Relaxed structures: MgS

In MgS, every Mg atom was replaced by Ca or Mn. Each began in the structure of MgS, and the atoms and the lattice relaxed within its symmetry.

CaS (P63/mmc), relaxed in HSE06 (VASP):
{"group": "P6_3/mmc", "cell": {"a": 4.809, "c": 5.645}, "sites": [["Ca", "2d", "1/3", "2/3", 0.75], ["S", "2c", "1/3", "2/3", 0.25]]}

CaS (P63/mmc), relaxed in PBEsol (VASP):
{"group": "P6_3/mmc", "cell": {"a": 4.759, "c": 5.581}, "sites": [["Ca", "2d", "1/3", "2/3", 0.75], ["S", "2c", "1/3", "2/3", 0.25]]}

CaS (P63/mmc), relaxed in r2SCAN (VASP):
{"group": "P6_3/mmc", "cell": {"a": 4.806, "c": 5.649}, "sites": [["Ca", "2d", "1/3", "2/3", 0.75], ["S", "2c", "1/3", "2/3", 0.25]]}

MnS (P63mc), spin-polarized, not the ground state, relaxed in HSE06 (VASP):
{"group": "P6_3mc", "cell": {"a": 4.043, "c": 6.491}, "sites": [["Mn", "2b", "1/3", "2/3", 0.0051], ["S", "2b", "1/3", "2/3", 0.6249]]}

MnS (P63mc), held on the lattice of MgS, spin-polarized, relaxed in HSE06 (VASP):
{"group": "P6_3mc", "cell": {"a": 4.026, "c": 6.444}, "sites": [["Mn", "2b", "1/3", "2/3", 0.0055], ["S", "2b", "1/3", "2/3", 0.6245]]}

MnS (P63mc), held on the lattice of MgS, spin-polarized, relaxed in PBEsol (VASP):
{"group": "P6_3mc", "cell": {"a": 4.025, "c": 6.417}, "sites": [["Mn", "2b", "1/3", "2/3", 0.0058], ["S", "2b", "1/3", "2/3", 0.6242]]}

MnS (P63mc), held on the lattice of MgS, spin-polarized, relaxed in r2SCAN (VASP):
{"group": "P6_3mc", "cell": {"a": 4.022, "c": 6.447}, "sites": [["Mn", "2b", "1/3", "2/3", 0.005], ["S", "2b", "1/3", "2/3", 0.625]]}
